Relaxed structures: SrTiO3

In SrTiO3, a fraction x of the Ti atoms was replaced by Zr. Every composition used one cell of 10 atoms with 2 of these sites, and the atoms and the lattice relaxed.

Sr2ZrTiO6 (Fm-3m), unstable to distortion according to a learned potential, relaxed in LDA (VASP):
{"group": "Fm-3m", "cell": {"a": 7.959}, "sites": [["O", "24e", 0, 0, 0.2575], ["Sr", "8c", 0.25, 0.25, 0.25], ["Ti", "4b", 0, 0, 0.5], ["Zr", "4a", 0, 0, 0]]}
